Relaxed structures: In4AsPSb2

Shear strain was applied to In4AsPSb2 between [001] and [110]. The strain is the decrease of the right angle between them, in hundredths of a radian. Only the atoms relaxed in the strained cells.

In4AsPSb2 (I-4), relaxed in HSE06 (VASP):
{"group": "I-4", "cell": {"a": 6.279, "c": 12.501}, "sites": [["As", "2d", 0, 0.5, 0.75], ["In", "8g", 0.2223, 0.7557, 0.6229], ["P", "2b", 0, 0, 0.5], ["Sb", "2a", 0, 0, 0], ["Sb", "2c", 0, 0.5, 0.25]]}

In4AsPSb2 (I-4), relaxed in SG4 (VASP):
{"group": "I-4", "cell": {"a": 6.252, "c": 12.416}, "sites": [["As", "2d", 0, 0.5, 0.75], ["In", "8g", 0.2212, 0.7561, 0.6228], ["P", "2b", 0, 0, 0.5], ["Sb", "2a", 0, 0, 0], ["Sb", "2c", 0, 0.5, 0.25]]}

In4AsPSb2 (I-4), +0.75% shear strain between [001] and [110], relaxed in HSE06 (VASP):
8
Lattice="6.2501 0.0234 4.4398 6.2501 0.0234 -4.4398 -6.2334 4.4164 0" pbc="T T T"
As 3.133 2.228 -2.221
In 1.553 4.351 -2.072
In 4.721 2.094 -0.098
P 0.017 4.437 0
Sb 6.267 4.46 0
In -1.527 2.367 0.098
In 7.787 0.13 2.072
Sb 3.133 2.227 2.221

In4AsPSb2 (I-4), +0.75% shear strain between [001] and [110], relaxed in PBEsol (VASP):
8
Lattice="6.2193 0.0233 4.4261 6.2193 0.0233 -4.4261 -6.2027 4.4028 0" pbc="T T T"
As 3.118 2.22 -2.215
In 1.544 4.337 -2.062
In 4.698 2.084 -0.099
P 0.017 4.423 0.001
Sb 6.236 4.446 -0.001
In -1.518 2.363 0.098
In 7.748 0.131 2.062
Sb 3.118 2.22 2.215

In4AsPSb2 (I-4), +0.75% shear strain between [001] and [110], relaxed in r2SCAN (VASP):
8
Lattice="6.2537 0.0234 4.4448 6.2537 0.0234 -4.4448 -6.237 4.4214 0" pbc="T T T"
As 3.135 2.23 -2.224
In 1.554 4.354 -2.072
In 4.723 2.094 -0.1
P 0.017 4.442 0.001
Sb 6.27 4.465 0
In -1.528 2.371 0.1
In 7.792 0.132 2.072
Sb 3.135 2.229 2.223

In4AsPSb2 (I-4), +0.75% shear strain between [001] and [110], relaxed in SG4 (VASP):
8
Lattice="6.208 0.0233 4.4205 6.208 0.0233 -4.4205 -6.1915 4.3972 0" pbc="T T T"
As 3.112 2.217 -2.212
In 1.54 4.329 -2.056
In 4.69 2.079 -0.1
P 0.017 4.418 0.001
Sb 6.225 4.44 -0.001
In -1.515 2.364 0.1
In 7.733 0.132 2.056
Sb 3.112 2.216 2.212

In4AsPSb2 (I-4), +1.5% shear strain between [001] and [110], relaxed in HSE06 (VASP):
8
Lattice="6.2501 0.0468 4.4398 6.2501 0.0468 -4.4398 -6.2167 4.393 0" pbc="T T T"
As 3.142 2.235 -2.222
In 1.569 4.359 -2.072
In 4.728 2.116 -0.098
P 0.034 4.435 0.001
Sb 6.283 4.48 -0.001
In -1.518 2.366 0.098
In 7.788 0.162 2.072
Sb 3.142 2.234 2.222

In4AsPSb2 (I-4), +1.5% shear strain between [001] and [110], relaxed in PBEsol (VASP):
8
Lattice="6.2193 0.0466 4.4261 6.2193 0.0466 -4.4261 -6.1861 4.3795 0" pbc="T T T"
As 3.126 2.227 -2.216
In 1.559 4.345 -2.062
In 4.705 2.107 -0.099
P 0.033 4.421 0.001
Sb 6.252 4.466 -0.001
In -1.508 2.363 0.098
In 7.748 0.162 2.062
Sb 3.126 2.226 2.216

In4AsPSb2 (I-4), +1.5% shear strain between [001] and [110], relaxed in r2SCAN (VASP):
8
Lattice="6.2537 0.0468 4.4448 6.2537 0.0468 -4.4448 -6.2203 4.398 0" pbc="T T T"
As 3.144 2.238 -2.225
In 1.57 4.363 -2.072
In 4.731 2.116 -0.1
P 0.033 4.439 0.001
Sb 6.287 4.485 0
In -1.519 2.37 0.099
In 7.792 0.164 2.073
Sb 3.144 2.237 2.224

In4AsPSb2 (I-4), +1.5% shear strain between [001] and [110], relaxed in SG4 (VASP):
8
Lattice="6.208 0.0466 4.4205 6.208 0.0466 -4.4205 -6.1749 4.3739 0" pbc="T T T"
As 3.121 2.224 -2.214
In 1.556 4.338 -2.056
In 4.697 2.102 -0.101
P 0.033 4.415 0.002
Sb 6.241 4.46 -0.001
In -1.505 2.364 0.1
In 7.734 0.164 2.057
Sb 3.121 2.222 2.213

In4AsPSb2 (I-4), +2.25% shear strain between [001] and [110], relaxed in HSE06 (VASP):
8
Lattice="6.2501 0.0702 4.4398 6.2501 0.0702 -4.4398 -6.2 4.3696 0" pbc="T T T"
As 3.15 2.243 -2.223
In 1.585 4.368 -2.072
In 4.735 2.137 -0.098
P 0.051 4.432 0.001
Sb 6.3 4.5 -0.001
In -1.509 2.364 0.097
In 7.788 0.194 2.073
Sb 3.15 2.241 2.223

In4AsPSb2 (I-4), +2.25% shear strain between [001] and [110], relaxed in PBEsol (VASP):
8
Lattice="6.2193 0.07 4.4261 6.2193 0.07 -4.4261 -6.1695 4.3561 0" pbc="T T T"
As 3.135 2.234 -2.218
In 1.575 4.354 -2.061
In 4.712 2.129 -0.099
P 0.05 4.419 0.002
Sb 6.269 4.485 -0.001
In -1.499 2.362 0.098
In 7.749 0.194 2.062
Sb 3.135 2.232 2.217

In4AsPSb2 (I-4), +2.25% shear strain between [001] and [110], relaxed in r2SCAN (VASP):
8
Lattice="6.2537 0.0703 4.4448 6.2537 0.0703 -4.4448 -6.2037 4.3746 0" pbc="T T T"
As 3.152 2.245 -2.226
In 1.586 4.372 -2.071
In 4.738 2.138 -0.1
P 0.05 4.437 0.002
Sb 6.304 4.505 -0.001
In -1.51 2.368 0.099
In 7.793 0.197 2.073
Sb 3.152 2.244 2.225

In4AsPSb2 (I-4), +2.25% shear strain between [001] and [110], relaxed in SG4 (VASP):
8
Lattice="6.208 0.0699 4.4205 6.208 0.0699 -4.4205 -6.1583 4.3506 0" pbc="T T T"
As 3.129 2.231 -2.215
In 1.572 4.346 -2.056
In 4.704 2.125 -0.101
P 0.05 4.413 0.002
Sb 6.258 4.48 -0.002
In -1.496 2.363 0.1
In 7.734 0.196 2.057
Sb 3.129 2.229 2.215
